Relaxed structures: GaAl3

Biaxial strain was applied to GaAl3 in the (001) plane. Positive strain is tensile. Indices refer to the conventional cell of the ordered crystal (C2/m). On the cubic axes of the simpler crystal in which Al and Ga aren't told apart, (001) is of the type {311}. The atoms and the rest of the lattice relaxed, so that the only stress is the imposed one.

GaAl3 (C2/m), -3% biaxial strain in the (001) plane, relaxed in PBE (GPAW):
{"group": "C2/m", "cell": {"a": 9.338, "b": 2.848, "c": 5.15, "beta": 98.94}, "sites": [["Al", "2a", 0, 0, 0], ["Al", "4i", 0.2477, 0.5, 0.247], ["Ga", "2d", 0, 0.5, 0.5]]}

GaAl3 (C2/m), -1.5% biaxial strain in the (001) plane, relaxed in PBE (GPAW):
{"group": "C2/m", "cell": {"a": 9.483, "b": 2.892, "c": 4.991, "beta": 99.67}, "sites": [["Al", "2a", 0, 0, 0], ["Al", "4i", 0.2478, 0.5, 0.2477], ["Ga", "2d", 0, 0.5, 0.5]]}

GaAl3 (C2/m), +1.5% biaxial strain in the (001) plane, relaxed in PBE (GPAW):
{"group": "C2/m", "cell": {"a": 9.774, "b": 2.98, "c": 4.851, "beta": 101.54}, "sites": [["Al", "2a", 0, 0, 0], ["Al", "4i", 0.2479, 0.5, 0.248], ["Ga", "2d", 0, 0.5, 0.5]]}

GaAl3 (C2/m), +3% biaxial strain in the (001) plane, relaxed in PBE (GPAW):
{"group": "C2/m", "cell": {"a": 9.918, "b": 3.024, "c": 4.797, "beta": 101.62}, "sites": [["Al", "2a", 0, 0, 0], ["Al", "4i", 0.2477, 0.5, 0.2479], ["Ga", "2d", 0, 0.5, 0.5]]}

GaAl3 (C2/m), +3% biaxial strain in the (001) plane, other dimensions held, relaxed in PBE (GPAW):
{"group": "C2/m", "cell": {"a": 9.918, "b": 3.024, "c": 4.91, "beta": 101.46}, "sites": [["Al", "2a", 0, 0, 0], ["Al", "4i", 0.2476, 0.5, 0.2478], ["Ga", "2d", 0, 0.5, 0.5]]}
